Orthorhombic CrFeIr2 from first principles

This crystal was modelled from CrIr (Pmma) by making a 1 + 1 superlattice of Cr and Fe (100) planes ({0001} on the underlying hexagonal axes).

PBEsol: plane-wave DFT (GPAW), gave the structure
SevenNet-0: machine-learned potential, relaxed for itself

Computing times, on virtual CPUs of a shared Intel Xeon server
Method | k-points | One run
PBEsol (GPAW) | 14×9×8 | 39 s on 8 CPUs
TM (VASP) | 14×9×8 | not given
RPA@r2SCAN (VASP) | n/a | not given
SevenNet-0 | n/a | under 1 s on 1 CPU
PBEsol+DMFT (w2dynamics) | 18×12×10 | not given
One run is the wall time to compute the 4-atom cell from scratch, at fixed geometry with those k-points, plus any analysis of its bands, orbitals and charges, which differs between methods. The RPA's time for a cell covers about twenty starts of its program, on the primitive cell and several k-meshes, which count as one run. DMFT's k-points and times are for primitive cells, which can have fewer atoms, and one run covers its bands and all the iterations of its loop.

The properties listed below are for a state with no moment on Cr or Fe. The density of states is a broadened average over interpolated bands, and can be 20% or more from the value at the Fermi level itself.

The crystal is orthorhombic (Pmm2). Its primitive cell in fractional coordinates:
a, b, c = 2.644, 4.127, 4.53 Å; α, β, γ = 90°, 90°, 90°
Fe 0 0.25 0.836
Cr 0 0.75 0.1555
Ir 0.5 0.25 0.3249
Ir 0.5 0.75 0.6836

At 0 K, SevenNet-0 finds it unstable, with imaginary vibration in a supercell of 64 atoms (down to 46i cm⁻¹). The RPA's numerical error is about 5 meV per atom in a crystal with a clear gap and 15 in one without, or at times three times that, so it doesn't resolve smaller differences. Its formation energies count from magnetic elements whose own energies can be 0.1 to 0.2 eV per atom off. In RPA@r2SCAN (VASP), at the PBEsol geometry and so with some strain energy, this crystal's formation energy from the elements is −0.172 eV/atom.

Method | Formation energy (eV/atom) | Volume per atom (Å³) | Bulk modulus (GPa) | Density of states within 0.4 eV of E_F (states/eV per atom)
PBEsol | −0.188 | 12.36 | n/a | 0.94
SevenNet-0 | −0.201 | 13.03 | 305 | n/a

It has no band gap in PBEsol, and the states at the Fermi level are mainly Fe d, Cr d and Ir d. Dynamical mean-field theory (PBEsol+DMFT in w2dynamics; U = 4.5 eV and J = 0.7 eV on Cr d; U = 6.6 eV and J = 0.82 eV on Fe d) describes the paramagnet at 600 K. Such results depend on U and J. The paramagnet is a Fermi liquid. It has a mass enhancement of 1.4 and no large unscreened d moment.